Si10C8SnGe (P1)

Si10C8SnGe was modelled from Si5C4Ge (Cm; itself made from Si by substitution) by replacing 50% of the Ge by Sn in an ordered pattern.

How was it computed?
PBE: plane-wave DFT (GPAW), gave the structure
PET-OMat-S: machine-learned potential, relaxed for itself

Computing times, on virtual CPUs of a shared server
Method | k-points | One run
PBE (GPAW) | 6×6×4 | 3.7 min on 8 CPUs
TPSS (VASP) | 6×6×4 | not given
PET-OMat-S | n/a | under 1 s on 1 CPU
One run is the wall time to compute the 20-atom cell from scratch, at fixed geometry with those k-points, plus any analysis of its bands, orbitals and charges, which differs between methods.

The density of states is a broadened average over interpolated bands, and can be 20% or more from the value at the Fermi level itself. The formation energy's elemental references include diamond-cubic C.

What does the calculation predict?
Method | Formation energy (eV/atom) | Volume per atom (Å³) | Bulk modulus (GPa) | Density of states within 0.4 eV of E_F (states/eV per atom)
PBE | 0.237 | 12.92 | n/a | 0.09
PET-OMat-S | 0.217 | 12.87 | 152 | n/a

It has no band gap in PBE.

What is known of its stability?
At 0 K, PET-OMat-S finds no imaginary vibration in a supercell of 80 atoms. In PBE it is unstable against its elements.

Where are the atoms?
The crystal is triclinic, P1 (No. 1), with a = 5.725 Å, b = 5.726 Å, c = 8.880 Å, α = 71.4°, β = 83.7°, γ = 69.5°. Its sites are C (0.287, 0.250, 0.031), (0.765, 0.771, 0.031), (0.850, 0.573, 0.553), (0.351, 0.071, 0.561), (0.259, 0.062, 0.400), (0.761, 0.561, 0.394), (0.257, 0.652, 0.212), (0.752, 0.137, 0.228); Si (0.344, 0.438, 0.821), (0.848, 0.933, 0.821), (0.261, 0.877, 0.770), (0.749, 0.373, 0.750), (0.214, 0.422, 0.588), (0.715, 0.918, 0.590), (0.391, 0.697, 0.388), (0.891, 0.194, 0.393), (0.391, 0.281, 0.217), (0.889, 0.783, 0.215); Sn (0.883, 0.376, 0.015); Ge (0.393, 0.883, 0.021).